Relaxed structures: CsGaH4

In CsGaH4, every Cs atom was replaced by Na, K or Rb. Each began in the structure of CsGaH4, and the atoms and the lattice relaxed within its symmetry.

CsGaH4 (F-43m), relaxed in PBEsol+D3(BJ) (VASP):
{"group": "F-43m", "cell": {"a": 7.526}, "sites": [["Cs", "4a", 0, 0, 0], ["Ga", "4b", 0, 0, 0.5], ["H", "16e", 0.1221, 0.1221, 0.3779]]}

CsGaH4 (F-43m), relaxed in GAM (VASP):
{"group": "F-43m", "cell": {"a": 8.065}, "sites": [["Cs", "4a", 0, 0, 0], ["Ga", "4b", 0, 0, 0.5], ["H", "16e", 0.1157, 0.1157, 0.3843]]}

CsGaH4 (F-43m), relaxed in r2SCAN+D4 (our DFT code):
{"group": "F-43m", "cell": {"a": 7.83}, "sites": [["Cs", "4a", 0, 0, 0], ["Ga", "4b", 0, 0, 0.5], ["H", "16e", 0.1168, 0.1168, 0.3832]]}

CsGaH4 (F-43m), relaxed in HISS (our DFT code):
{"group": "F-43m", "cell": {"a": 7.879}, "sites": [["Cs", "4a", 0, 0, 0], ["Ga", "4b", 0, 0, 0.5], ["H", "16e", 0.1161, 0.1161, 0.3839]]}

CsGaH4 (F-43m), relaxed in vdW-DF-cx (SIESTA):
{"group": "F-43m", "cell": {"a": 7.813}, "sites": [["Cs", "4a", 0, 0, 0], ["Ga", "4b", 0, 0, 0.5], ["H", "16e", 0.1191, 0.1191, 0.3809]]}

NaGaH4 (F-43m), unstable to distortion according to a learned potential, relaxed in PBEsol (Quantum ESPRESSO):
{"group": "F-43m", "cell": {"a": 6.752}, "sites": [["Ga", "4b", 0, 0, 0.5], ["H", "16e", 0.1355, 0.1355, 0.3645], ["Na", "4a", 0, 0, 0]]}

NaGaH4 (F-43m), unstable to distortion according to a learned potential, relaxed in PBEsol+D3(BJ) (VASP):
{"group": "F-43m", "cell": {"a": 6.6}, "sites": [["Ga", "4b", 0, 0, 0.5], ["H", "16e", 0.138, 0.138, 0.362], ["Na", "4a", 0, 0, 0]]}

NaGaH4 (F-43m), unstable to distortion according to a learned potential, relaxed in GAM (VASP):
{"group": "F-43m", "cell": {"a": 7.12}, "sites": [["Ga", "4b", 0, 0, 0.5], ["H", "16e", 0.13, 0.13, 0.37], ["Na", "4a", 0, 0, 0]]}

NaGaH4 (F-43m), unstable to distortion according to a learned potential, relaxed in r2SCAN+D4 (our DFT code):
{"group": "F-43m", "cell": {"a": 6.815}, "sites": [["Ga", "4b", 0, 0, 0.5], ["H", "16e", 0.1329, 0.1329, 0.3671], ["Na", "4a", 0, 0, 0]]}

NaGaH4 (F-43m), unstable to distortion according to a learned potential, relaxed in HISS (our DFT code):
{"group": "F-43m", "cell": {"a": 6.892}, "sites": [["Ga", "4b", 0, 0, 0.5], ["H", "16e", 0.1317, 0.1317, 0.3683], ["Na", "4a", 0, 0, 0]]}

NaGaH4 (F-43m), unstable to distortion according to a learned potential, relaxed in HSE06 (our DFT code):
{"group": "F-43m", "cell": {"a": 6.944}, "sites": [["Ga", "4b", 0, 0, 0.5], ["H", "16e", 0.1316, 0.1316, 0.3684], ["Na", "4a", 0, 0, 0]]}

NaGaH4 (F-43m), unstable to distortion according to a learned potential, relaxed in vdW-DF-cx (SIESTA):
{"group": "F-43m", "cell": {"a": 6.877}, "sites": [["Ga", "4b", 0, 0, 0.5], ["H", "16e", 0.1341, 0.1341, 0.3659], ["Na", "4a", 0, 0, 0]]}

KGaH4 (F-43m), unstable to distortion according to a learned potential, relaxed in r2SCAN (our DFT code):
{"group": "F-43m", "cell": {"a": 7.302}, "sites": [["Ga", "4b", 0, 0, 0.5], ["H", "16e", 0.1248, 0.1248, 0.3752], ["K", "4a", 0, 0, 0]]}

KGaH4 (F-43m), unstable to distortion according to a learned potential, relaxed in PBEsol (Quantum ESPRESSO):
{"group": "F-43m", "cell": {"a": 7.161}, "sites": [["Ga", "4b", 0, 0, 0.5], ["H", "16e", 0.1283, 0.1283, 0.3717], ["K", "4a", 0, 0, 0]]}

KGaH4 (F-43m), unstable to distortion according to a learned potential, relaxed in GAM (VASP):
{"group": "F-43m", "cell": {"a": 7.518}, "sites": [["Ga", "4b", 0, 0, 0.5], ["H", "16e", 0.1236, 0.1236, 0.3764], ["K", "4a", 0, 0, 0]]}

KGaH4 (F-43m), unstable to distortion according to a learned potential, relaxed in HISS (our DFT code):
{"group": "F-43m", "cell": {"a": 7.328}, "sites": [["Ga", "4b", 0, 0, 0.5], ["H", "16e", 0.1244, 0.1244, 0.3756], ["K", "4a", 0, 0, 0]]}

KGaH4 (F-43m), unstable to distortion according to a learned potential, relaxed in HSE06 (our DFT code):
{"group": "F-43m", "cell": {"a": 7.393}, "sites": [["Ga", "4b", 0, 0, 0.5], ["H", "16e", 0.1242, 0.1242, 0.3758], ["K", "4a", 0, 0, 0]]}

KGaH4 (F-43m), unstable to distortion according to a learned potential, relaxed in vdW-DF-cx (SIESTA):
{"group": "F-43m", "cell": {"a": 7.297}, "sites": [["Ga", "4b", 0, 0, 0.5], ["H", "16e", 0.127, 0.127, 0.373], ["K", "4a", 0, 0, 0]]}

RbGaH4 (F-43m), relaxed in r2SCAN (our DFT code):
{"group": "F-43m", "cell": {"a": 7.549}, "sites": [["Ga", "4b", 0, 0, 0.5], ["H", "16e", 0.1209, 0.1209, 0.3791], ["Rb", "4a", 0, 0, 0]]}

RbGaH4 (F-43m), relaxed in PBEsol (Quantum ESPRESSO):
{"group": "F-43m", "cell": {"a": 7.397}, "sites": [["Ga", "4b", 0, 0, 0.5], ["H", "16e", 0.1244, 0.1244, 0.3756], ["Rb", "4a", 0, 0, 0]]}

RbGaH4 (F-43m), relaxed in GAM (VASP):
{"group": "F-43m", "cell": {"a": 7.674}, "sites": [["Ga", "4b", 0, 0, 0.5], ["H", "16e", 0.1213, 0.1213, 0.3787], ["Rb", "4a", 0, 0, 0]]}

RbGaH4 (F-43m), relaxed in HISS (our DFT code):
{"group": "F-43m", "cell": {"a": 7.561}, "sites": [["Ga", "4b", 0, 0, 0.5], ["H", "16e", 0.1208, 0.1208, 0.3792], ["Rb", "4a", 0, 0, 0]]}

RbGaH4 (F-43m), relaxed in HSE06 (our DFT code):
{"group": "F-43m", "cell": {"a": 7.637}, "sites": [["Ga", "4b", 0, 0, 0.5], ["H", "16e", 0.1204, 0.1204, 0.3796], ["Rb", "4a", 0, 0, 0]]}

RbGaH4 (F-43m), relaxed in vdW-DF-cx (SIESTA):
{"group": "F-43m", "cell": {"a": 7.536}, "sites": [["Ga", "4b", 0, 0, 0.5], ["H", "16e", 0.1233, 0.1233, 0.3767], ["Rb", "4a", 0, 0, 0]]}

RbGaH4 (F-43m), held on the lattice of CsGaH4, relaxed in r2SCAN (our DFT code):
{"group": "F-43m", "cell": {"a": 7.892}, "sites": [["Ga", "4b", 0, 0, 0.5], ["H", "16e", 0.1161, 0.1161, 0.3839], ["Rb", "4a", 0, 0, 0]]}

RbGaH4 (F-43m), held on the lattice of CsGaH4, relaxed in PBEsol (Quantum ESPRESSO):
{"group": "F-43m", "cell": {"a": 7.697}, "sites": [["Ga", "4b", 0, 0, 0.5], ["H", "16e", 0.1198, 0.1198, 0.3802], ["Rb", "4a", 0, 0, 0]]}

RbGaH4 (F-43m), held on the lattice of CsGaH4, relaxed in GAM (VASP):
{"group": "F-43m", "cell": {"a": 8.065}, "sites": [["Ga", "4b", 0, 0, 0.5], ["H", "16e", 0.1159, 0.1159, 0.3841], ["Rb", "4a", 0, 0, 0]]}

RbGaH4 (F-43m), held on the lattice of CsGaH4, relaxed in HISS (our DFT code):
{"group": "F-43m", "cell": {"a": 7.879}, "sites": [["Ga", "4b", 0, 0, 0.5], ["H", "16e", 0.1162, 0.1162, 0.3838], ["Rb", "4a", 0, 0, 0]]}

RbGaH4 (F-43m), held on the lattice of CsGaH4, relaxed in HSE06 (our DFT code):
{"group": "F-43m", "cell": {"a": 7.968}, "sites": [["Ga", "4b", 0, 0, 0.5], ["H", "16e", 0.1158, 0.1158, 0.3842], ["Rb", "4a", 0, 0, 0]]}

RbGaH4 (F-43m), held on the lattice of CsGaH4, relaxed in vdW-DF-cx (SIESTA):
{"group": "F-43m", "cell": {"a": 7.814}, "sites": [["Ga", "4b", 0, 0, 0.5], ["H", "16e", 0.1192, 0.1192, 0.3808], ["Rb", "4a", 0, 0, 0]]}
